Relaxed structures: Sc3Al2N5

One point defect at a time was put into Sc3Al2N5: Al vacancy; Sc vacancy (site 2 of 2); He interstitial. The perfect cell has 30 atoms. Its lattice was held, and the atoms relaxed.

A neutral Al vacancy in Sc3Al2N5 (C2/m), 30-atom cell, spin-polarized, relaxed in r2SCAN (VASP):
29
Lattice="2.5229 -4.6206 4.4278 2.5229 4.6206 4.4278 -7.5289 0 -0.0074" pbc="T T T"
N -3.781 0 0.013
N -1.344 0 1.627
Sc -4.928 0 1.768
N -3.663 -1.634 2.61
N -3.663 1.634 2.61
Sc -0.119 -1.516 2.702
Sc -0.119 1.516 2.702
Al -2.488 -3.051 3.527
Al -2.488 3.051 3.527
N 1.245 -3.077 3.559
N 1.191 0 3.608
N 1.245 3.077 3.559
Sc -5.008 -1.54 4.41
Sc -5.008 1.54 4.41
N -1.119 -1.72 4.517
N -1.119 1.72 4.517
N -3.686 -3.081 5.234
N -3.686 3.081 5.234
Al 0.007 0 5.331
Al 0.021 -3.112 5.378
N -3.82 0 5.369
Al 0.021 3.112 5.378
Sc -2.475 -1.503 6.096
Sc -2.475 1.503 6.096
N 1.149 -1.548 6.214
N 1.149 1.548 6.214
N -1.085 0 7.047
Sc 2.449 0 7.135
Sc -2.446 0 8.796

A neutral Al vacancy in Sc3Al2N5 (C2/m), 30-atom cell, spin-polarized, relaxed in PBEsol (VASP) (doubtful):
29
Lattice="2.5024 -4.5969 4.4115 2.5024 4.5969 4.4115 -7.4811 0 0.0002" pbc="T T T"
N -3.744 0 0.027
N -1.314 0 1.625
Sc -4.877 0 1.795
N -3.679 -1.627 2.616
N -3.679 1.627 2.616
Sc -0.112 -1.506 2.674
Sc -0.112 1.506 2.674
N 1.229 -3.063 3.548
Al -2.485 -3.012 3.519
Al -2.485 3.012 3.519
N 1.229 3.063 3.548
N 1.192 0 3.583
Sc -4.959 -1.53 4.387
Sc -4.959 1.53 4.387
N -1.118 -1.691 4.49
N -1.118 1.691 4.49
N -3.672 -3.064 5.229
N -3.672 3.064 5.229
Al -0.008 0 5.287
Al 0.008 -3.099 5.37
N -3.81 0 5.383
Al 0.008 3.099 5.37
Sc -2.453 -1.502 6.092
Sc -2.453 1.502 6.092
N 1.135 -1.543 6.191
N 1.135 1.543 6.191
N -1.093 0 7.032
Sc 2.421 0 7.099
Sc -2.433 0 8.776

A neutral Sc vacancy (site 2 of 2) in Sc3Al2N5 (C2/m), 30-atom cell, spin-polarized, relaxed in r2SCAN (VASP):
29
Lattice="2.5229 -4.6206 4.4278 2.5229 4.6206 4.4278 -7.5289 0 -0.0074" pbc="T T T"
Sc -4.935 0.078 1.723
N -1.362 -0.008 1.798
N -3.606 -1.54 2.643
Sc 0.003 -1.54 2.626
N -3.55 1.493 2.685
Sc -0.04 1.555 2.664
Al -2.621 3.08 3.408
Al -2.484 -3.064 3.573
N 1.211 -3.078 3.581
Al -2.484 -0.017 3.573
N 1.211 -0.002 3.581
N 1.082 3.08 3.738
Sc -5.02 1.576 4.338
N -1.22 -4.538 4.448
Sc -4.932 -1.54 4.419
N -1.242 -1.54 4.433
N -1.22 1.458 4.448
N -3.743 -3.139 5.191
N -3.743 0.059 5.191
N -3.7 3.08 5.236
Al -0.023 -3.065 5.369
Al -0.023 -0.015 5.369
Al 0.021 3.08 5.384
N 1.128 -1.54 6.197
Sc -2.412 1.462 6.151
N 1.16 1.548 6.225
N -1.027 0.048 7.113
Sc 2.483 -0.015 7.091
Sc -2.498 -0.036 8.766

A neutral Sc vacancy (site 2 of 2) in Sc3Al2N5 (C2/m), 30-atom cell, spin-polarized, relaxed in PBEsol (VASP) (doubtful):
29
Lattice="2.5024 -4.5969 4.4115 2.5024 4.5969 4.4115 -7.4811 0 0.0002" pbc="T T T"
Sc -4.912 0.073 1.739
N -1.36 -0.003 1.778
Sc -0.015 -1.532 2.633
Sc -0.034 1.545 2.631
N -3.6 -1.532 2.651
N -3.527 1.479 2.688
Al -2.565 3.065 3.44
N 1.212 -3.068 3.548
N 1.212 0.003 3.548
Al -2.457 -3.015 3.603
Al -2.457 -0.049 3.603
N 1.077 3.065 3.708
Sc -4.989 1.569 4.332
N -1.229 -4.544 4.426
Sc -4.906 -1.532 4.414
N -1.215 -1.532 4.391
N -1.229 1.48 4.426
N -3.743 -3.133 5.203
N -3.743 0.068 5.203
N -3.677 3.065 5.225
Al -0.054 -3.012 5.333
Al -0.054 -0.052 5.333
Al 0.003 3.065 5.356
N 1.13 -1.532 6.164
Sc -2.41 1.46 6.15
N 1.143 1.536 6.189
Sc 2.468 -0.013 7.043
N -1.024 0.054 7.099
Sc -2.487 -0.037 8.744

A neutral He interstitial in Sc3Al2N5 (C2/m), 30-atom cell, relaxed in r2SCAN (VASP):
31
Lattice="2.5229 -4.6206 4.4278 2.5229 4.6206 4.4278 -7.5289 0 -0.0074" pbc="T T T"
N -3.771 0 0.003
Sc -0.002 0 0.051
Sc -4.943 0 1.741
N -1.387 0 1.778
N -3.617 -1.556 2.624
N -3.617 1.556 2.624
Sc -0.049 -1.545 2.705
Sc -0.049 1.545 2.705
Al -2.513 -3.097 3.497
Al -2.513 0 3.502
Al -2.513 3.097 3.497
N 1.204 0 3.601
N 1.158 -3.031 3.672
N 1.158 3.031 3.672
N -1.258 -1.528 4.417
Sc 2.519 -1.536 4.428
N -1.258 1.528 4.417
Sc 2.519 1.536 4.428
N -3.698 0 5.133
N -3.689 -3.087 5.25
Al 0.041 -3.072 5.344
Al 0.031 0 5.345
N -3.689 3.087 5.25
Al 0.041 3.072 5.344
Sc -2.404 -1.573 6.118
Sc -2.404 1.573 6.118
N 1.148 -1.536 6.207
N 1.148 1.536 6.207
He -3.11 0 7.056
N -1.023 0 7.077
Sc 2.408 0 7.138

A neutral He interstitial in Sc3Al2N5 (C2/m), 30-atom cell, relaxed in PBEsol (VASP):
31
Lattice="2.5024 -4.5969 4.4115 2.5024 4.5969 4.4115 -7.4811 0 0.0002" pbc="T T T"
N -3.743 0 0.009
Sc -0.001 0 0.049
Sc -4.918 0 1.752
N -1.37 0 1.769
N -3.606 -1.547 2.625
N -3.606 1.547 2.625
Sc -0.049 -1.536 2.684
Sc -0.049 1.536 2.684
Al -2.494 -3.077 3.501
Al -2.497 0 3.501
Al -2.494 3.077 3.501
N 1.153 -3.012 3.647
N 1.198 0 3.577
N 1.153 3.012 3.647
N -1.255 -1.523 4.405
Sc 2.498 -1.528 4.412
N -1.255 1.523 4.405
Sc 2.498 1.528 4.412
N -3.687 0 5.133
N -3.676 -3.073 5.247
N -3.676 3.073 5.247
Al 0.028 -3.057 5.316
Al 0.019 0 5.316
Al 0.028 3.057 5.316
Sc -2.398 -1.566 6.115
Sc -2.398 1.566 6.115
N 1.143 -1.53 6.182
N 1.143 1.53 6.182
He -3.1 0 7.042
N -1.03 0 7.059
Sc 2.388 0 7.099
